Relaxed structures: HgAlSeBr

In HgAlSeBr, every Se atom was replaced by S or Te. Each began in the structure of HgAlSeBr, and the atoms and the lattice relaxed within its symmetry.

HgAlSBr (Cm), held on the lattice of HgAlSeBr, relaxed in PBEsol (VASP):
{"group": "Cm", "cell": {"a": 6.516, "b": 3.763, "c": 10.185, "beta": 101.13}, "sites": [["Al", "2a", 0.2967, 0.5, 0.4225], ["Br", "2a", 0.3632, 0.5, 0.6463], ["Hg", "2a", 0.0111, 0, 0.0095], ["S", "2a", 0.4355, 0, 0.3302]]}
